Hexagonal Ba2Hf2P3F3 from first principles

This crystal was derived from Ba2Hf2P3Cl3 (P-6m2; itself made from BaZrSe3 by substitution) by replacing Cl by F.

How was it computed?
The geometry is from PBEsol (GPAW, 600 eV cutoff) under symmetry constraints. Values from the machine-learned potential PET-MAD-S 1.6 follow a separate relaxation.

Computing times, on virtual CPUs of a shared server
Method | k-points | One run
PBEsol (GPAW) | 6×6×5 | 2.6 min on 2 CPUs
PET-MAD-S 1.6 | n/a | under 1 s on 1 CPU
One run is the wall time to compute the 10-atom cell from scratch, at fixed geometry with those k-points, plus any analysis of its bands, orbitals and charges, which differs between methods.

A machine-learned potential finds that this structure, once disturbed, distorts and gains at least 42 meV per atom. The density of states is a broadened average over interpolated bands, and can be 20% or more from the value at the Fermi level itself. The formation energy's elemental references include orthorhombic P.

Where are the atoms?
{"space_group": "P-6m2 (No. 187)", "abc_angstrom": [6.534, 6.534, 5.929], "angles": [90, 90, 120], "sites": [["P", "3k", 0.3698, 0.1849, 0.5], ["F", "3j", 0.1409, 0.2818, 0], ["Ba", "1e", 0.6667, 0.3333, 0], ["Ba", "1d", 0.3333, 0.6667, 0.5], ["Hf", "2g", 0, 0, 0.2643]]}

What does the calculation predict?
Formation energy (eV/atom): PBEsol gives −1.926, PET-MAD-S 1.6 gives −2.161
Volume per atom (Å³): PBEsol gives 21.92, PET-MAD-S 1.6 gives 23.30
Bulk modulus (GPa): PET-MAD-S 1.6 gives 19
Density of states at E_F (states/eV per atom): PBEsol gives 0.28

It has no band gap in PBEsol, and the states at the Fermi level are mainly Hf d and P p.

What is known of its stability?
At 0 K, PET-MAD-S 1.6 finds a vibration that is very soft or unstable.